Relaxed structures: LaAg6Al6

One point defect at a time was put into LaAg6Al6: Ag vacancy (site 2 of 3); La interstitial; B interstitial. The perfect cell has 26 atoms. Its lattice was held, and the atoms relaxed.

LaAg6Al6 (C2/m), relaxed in r2SCAN+D4:
{"group": "C2/m", "cell": {"a": 10.814, "b": 9.141, "c": 5.333, "beta": 119.55}, "sites": [["Ag", "4g", 0, 0.3444, 0], ["Ag", "4i", 0.1502, 0.5, 0.6505], ["Ag", "4i", 0.2034, 0, 0.7035], ["Al", "4e", 0.25, 0.25, 0], ["Al", "4f", 0.25, 0.25, 0.5], ["Al", "4h", 0, 0.2321, 0.5], ["La", "2a", 0, 0, 0]]}

A neutral Ag vacancy (site 2 of 3) in LaAg6Al6 (C2/m), 26-atom cell, relaxed in r2SCAN:
25
Lattice="2.6794 4.5876 4.7209 2.6794 -4.5876 4.7209 8.0379 -4.5876 -4.7207" pbc="T T T"
Al 6.693 -2.293 -2.353
Ag 8.054 -4.588 -1.42
Ag 5.322 -3.166 -0.01
Al 2.677 -2.092 0
Al 8.041 -2.142 0.007
La 5.367 0 0.047
Ag 8.003 -4.588 1.449
Ag 2.673 0 1.91
Ag 8.044 0 1.921
Al 9.373 -2.295 2.368
Al 4.031 -2.247 2.37
Al 6.683 -2.245 2.384
Al 4.031 2.247 2.37
Al 6.683 2.245 2.384
Ag 5.362 -4.588 2.758
Ag 10.715 -4.588 2.793
La 13.388 -4.588 4.713
Al 5.357 -2.495 4.721
Al 10.72 -2.446 4.728
Ag 2.705 -1.422 4.704
Ag 8.002 -1.421 4.711
Ag 2.705 1.422 4.704
Ag 5.397 0 6.11
Al 4.027 -2.287 7.07
Al 4.027 2.287 7.07

A neutral Ag vacancy (site 2 of 3) in LaAg6Al6 (C2/m), 26-atom cell, relaxed in PBEsol:
25
Lattice="2.6595 4.5501 4.6953 2.6595 -4.5501 4.6953 7.9774 -4.5501 -4.6946" pbc="T T T"
Al 6.642 -2.271 -2.339
Ag 7.991 -4.55 -1.409
Ag 5.293 -3.146 -0.009
Al 2.659 -2.057 0.003
Al 7.979 -2.094 0.008
La 5.324 0 0.044
Ag 7.944 -4.55 1.44
Ag 2.646 0 1.92
Ag 7.991 0 1.928
Al 9.301 -2.279 2.356
Al 4.003 -2.22 2.363
Al 6.631 -2.216 2.375
Al 4.003 2.22 2.363
Al 6.631 2.216 2.375
Ag 5.32 -4.55 2.716
Ag 10.636 -4.55 2.751
Al 5.318 -2.493 4.698
Al 10.639 -2.456 4.704
Ag 2.676 -1.405 4.681
Ag 7.953 -1.404 4.686
Ag 2.676 1.405 4.681
Ag 5.356 0 6.064
Al 3.998 -2.265 7.035
Al 3.998 2.265 7.035
La 5.314 0 9.379

A neutral La interstitial in LaAg6Al6 (C2/m), 26-atom cell, relaxed in r2SCAN:
27
Lattice="2.6794 4.5876 4.7209 2.6794 -4.5876 4.7209 8.0379 -4.5876 -4.7207" pbc="T T T"
Al 6.721 -2.293 -2.357
Al 9.353 -6.875 -2.327
Al 9.353 -2.3 -2.327
Ag 7.817 -4.588 -2.097
Al 8.065 -6.036 0.001
Al 8.065 -3.139 0.001
Al 2.7 -2.15 -0.001
La 8.062 0 0.002
Ag 5.374 -3.034 0.223
La 5.096 0 0.301
Ag 11.126 -4.588 1.887
Ag 2.531 0 1.925
Ag 8.306 -4.588 2.1
Al 6.769 -6.876 2.329
Al 6.769 -2.299 2.329
Al 4.041 -2.294 2.359
Al 9.4 -2.294 2.364
Ag 5.549 -4.588 2.794
Ag 7.681 0 2.835
Ag 4.967 0 3.43
La 2.977 -4.588 4.416
Ag 2.716 -1.55 4.497
Ag 2.716 1.55 4.497
Al 5.38 -2.437 4.72
Ag 8.053 -1.554 4.944
Ag 5.8 0 6.005
Al 6.721 -2.293 7.08

A neutral La interstitial in LaAg6Al6 (C2/m), 26-atom cell, relaxed in PBEsol:
27
Lattice="2.6595 4.5501 4.6953 2.6595 -4.5501 4.6953 7.9774 -4.5501 -4.6946" pbc="T T T"
Al 6.67 -2.275 -2.343
Al 9.289 -2.27 -2.312
Ag 7.775 -4.55 -2.103
Al 8.003 -5.984 0.001
Al 8.003 -3.116 0.001
Al 2.683 -2.107 0
La 8.005 0 0.002
Ag 5.319 -3.028 0.233
La 5.082 0 0.31
Ag 11.01 -4.55 1.885
Ag 2.518 0 1.904
Ag 8.224 -4.55 2.103
Al 6.712 -6.83 2.311
Al 4.012 -2.275 2.347
Al 6.712 -2.27 2.311
Al 4.012 2.275 2.347
Al 9.329 -2.275 2.353
Al 11.948 -2.28 2.383
Ag 5.506 -4.55 2.79
Ag 7.644 0 2.812
Ag 4.948 0 3.408
La 2.947 -4.55 4.385
Ag 2.707 -1.522 4.462
Ag 2.707 1.522 4.462
Al 5.343 -2.443 4.695
Ag 7.978 -1.522 4.928
Ag 5.733 0 5.983

A neutral B interstitial in LaAg6Al6 (C2/m), 26-atom cell, relaxed in r2SCAN:
27
Lattice="2.6794 4.5876 4.7209 2.6794 -4.5876 4.7209 8.0379 -4.5876 -4.7207" pbc="T T T"
Ag 8.202 -4.536 -1.499
Al 2.655 -1.972 -0.187
Ag 5.269 -3.053 -0.111
Al 8.006 -2.08 -0.014
Ag 8.179 -4.489 1.392
Ag 8.09 0.034 1.844
Ag 2.718 0.038 1.901
Al 9.474 -2.251 2.249
Al 4.023 -2.248 2.181
Al 9.433 -6.869 2.336
Al 6.783 -6.819 2.27
Al 6.722 -2.163 2.467
Ag 5.396 -4.516 2.572
Ag 10.76 -4.574 2.687
Ag 5.339 0.13 3.16
La 8.042 -4.422 4.623
Al 5.097 -2.707 4.622
Al 10.924 -2.545 4.624
Ag 2.682 -1.396 4.623
B 6.669 -1.365 4.606
Ag 8.787 -1.158 4.629
Ag 2.722 1.427 4.615
Ag 5.297 0.061 5.976
Al 6.728 -2.179 6.76
Al 4.074 2.303 6.912
Al 4.04 -2.275 7.075
La 5.368 -0.013 9.331

A neutral B interstitial in LaAg6Al6 (C2/m), 26-atom cell, relaxed in PBEsol:
27
Lattice="2.6595 4.5501 4.6953 2.6595 -4.5501 4.6953 7.9774 -4.5501 -4.6946" pbc="T T T"
Ag 8.146 -4.499 -1.488
Al 2.627 -1.922 -0.185
Ag 5.199 -3.046 -0.117
Al 7.933 -2.044 -0.015
Ag 8.121 -4.453 1.382
Ag 2.703 0.042 1.906
Ag 8.026 0.032 1.861
Al 3.999 -2.226 2.166
Al 9.403 -2.23 2.234
Al 6.732 -6.76 2.257
Al 9.365 -6.816 2.32
Ag 5.355 -4.477 2.536
Al 6.679 -2.157 2.45
Ag 10.681 -4.538 2.656
Ag 5.302 0.124 3.146
La 7.983 -4.386 4.595
Al 5.063 -2.713 4.596
Al 10.842 -2.561 4.6
Ag 2.666 -1.383 4.6
B 6.61 -1.315 4.577
Ag 8.725 -1.149 4.603
Ag 2.706 1.412 4.592
Ag 5.254 0.056 5.944
Al 6.686 -2.165 6.725
Al 4.046 2.287 6.88
Al 4.019 -2.251 7.044
La 5.324 -0.014 9.285

A neutral B interstitial in LaAg6Al6 (C2/m), 26-atom cell, relaxed in r2SCAN+D4:
27
Lattice="2.6666 4.5705 4.7038 2.6666 -4.5705 4.7038 7.9997 -4.5705 -4.7038" pbc="T T T"
Ag 8.164 -4.518 -1.493
Al 2.641 -1.961 -0.185
Ag 5.246 -3.043 -0.109
Al 7.969 -2.069 -0.016
Ag 8.142 -4.472 1.386
Ag 8.05 0.033 1.842
Ag 2.706 0.038 1.892
Al 4.003 -2.241 2.174
Al 9.428 -2.241 2.242
Al 6.75 -6.794 2.263
Al 9.388 -6.844 2.328
Al 6.69 -2.159 2.451
Ag 5.369 -4.501 2.561
Ag 10.709 -4.557 2.68
Ag 5.312 0.129 3.149
La 8.003 -4.405 4.605
Al 5.074 -2.702 4.604
Al 10.874 -2.541 4.609
Ag 2.672 -1.388 4.607
B 6.634 -1.351 4.585
Ag 8.745 -1.155 4.613
Ag 2.708 1.421 4.597
Ag 5.269 0.061 5.955
Al 6.697 -2.172 6.737
Al 4.054 2.295 6.889
Al 4.022 -2.265 7.047
La 5.342 -0.014 9.298
